Tetragonal Cs3MgCl5 from first principles

Cs3MgCl5 was built from Cs3ZnCl5 (I4/mcm) by replacing Zn by Mg.

Method
Structure relaxed by PBEsol in the program VASP. Relaxed separately: the machine-learned potential SevenNet-l3i5+D3(BJ).

Computing times, on virtual CPUs of a shared server
Method | k-points | One run
PBEsol (VASP) | 3×3×3 | 3.9 min on 2 CPUs
SevenNet-l3i5+D3(BJ) | n/a | under 1 s on 1 CPU
One run is the wall time to compute the 18-atom cell from scratch, at fixed geometry with those k-points, plus any analysis of its bands, orbitals and charges, which differs between methods.

Structure
The crystal is tetragonal (I4/mcm). Its primitive cell in POSCAR format:
Cs3MgCl5
1.0
-4.5513 7.3785 -4.5513
4.5513 7.3785 4.5513
4.5513 -7.3785 -4.5513
Cl Mg Cs
10 2 6
Direct
0.9887 0.2012 0.5
0.7012 0.4887 0.5
0.0113 0.7988 0.5
0 0 0
0.2012 0.7012 0.2125
0.7988 0.2988 0.7875
0.4887 0.9887 0.7875
0.2988 0.5113 0.5
0.5113 0.0113 0.2125
0.5 0.5 0
0.75 0.25 0.5
0.25 0.75 0.5
0.163 0.663 0.8261
0.337 0.163 0.5
0.25 0.25 0
0.837 0.337 0.1739
0.75 0.75 0
0.663 0.837 0.5

Mg has 4 Cl at 2.32 Å.

Stability
At 0 K, PBEsol finds no imaginary vibration at the zone centre.

Properties
Band gap (eV): PBEsol gives 4.51
Formation energy (eV/atom): PBEsol gives −2.008, SevenNet-l3i5+D3(BJ) gives −2.115
Volume per atom (Å³): PBEsol gives 33.96, SevenNet-l3i5+D3(BJ) gives 34.73
Bulk modulus (GPa): PBEsol gives 13, SevenNet-l3i5+D3(BJ) gives 13
Harmonic-mean electron mass (m_e): PBEsol gives 0.394
Shear modulus (GPa): PBEsol gives 8, SevenNet-l3i5+D3(BJ) gives 7

In PBEsol the gap is direct; the valence edge is mainly Cl p; the conduction edge is mainly Cl s and Cs s. Local-orbital PBE in the program CP2K disagrees on the volume per atom, giving 38.22 Å³.